Crystal record: CoCdZn4O6 (R3)

CoCdZn4O6 was derived from MgCdZn4O6 (R3; itself made from ZnO by substitution) by replacing Mg by Co.

The geometry is from LDA (VASP, 520 eV cutoff) under symmetry constraints. Values from the machine-learned potential CHGNet 0.3.0 follow a separate relaxation.

Computing times, on virtual CPUs of a shared server
Method | k-points | One run
LDA (VASP) | 7×7×7 | 2.7 min on 8 CPUs
CHGNet 0.3.0 | n/a | under 1 s on 1 CPU
One run is the wall time to compute the 12-atom cell from scratch, at fixed geometry with those k-points, plus any analysis of its bands, orbitals and charges, which differs between methods.

LDA often misses the gap of magnetic compounds like this one. The spins were started parallel, and another order may lie lower.

Formation energy (eV/atom): LDA gives −1.436
Spin moment per atom (μB): LDA gives 0.26
Volume per atom (Å³): LDA gives 11.98, CHGNet 0.3.0 gives 13.07
Bulk modulus (GPa): CHGNet 0.3.0 gives 106

It has no band gap in LDA, and the states at the Fermi level are mainly Co d.

At 0 K, CHGNet 0.3.0 finds no imaginary vibration at the zone centre.

data_CoCdZn4O6
_symmetry_space_group_name_H-M 'R3'
_symmetry_Int_Tables_number 146
_cell_length_a 5.622
_cell_length_b 5.622
_cell_length_c 15.756
_cell_angle_alpha 90
_cell_angle_beta 90
_cell_angle_gamma 120
loop_
_atom_site_label
_atom_site_fract_x
_atom_site_fract_y
_atom_site_fract_z
O1 0.3228 0.2932 0.2905
O2 0 0 0.1221
O3 0 0 0.4642
O4 0 0 0.8013
Co1 0 0 0.3404
Zn1 0.3265 0.3243 0.1665
Zn2 0 0 0.9978
Cd1 0 0 0.6636